Relaxed structures: WTe2

In a sheet of WTe2, every Te atom was replaced by S or Se. Each began in the structure of WTe2, and the atoms and the in-plane lattice relaxed within its symmetry.

A sheet of WTe2, relaxed in PBEsol (ABINIT):
3
Lattice="3.5089 0 0 -1.7545 3.0388 0 0 0 16.6455" pbc="T T F"
Te 1.754 1.013 6.507
W 0 2.026 8.323
Te 1.754 1.013 10.138
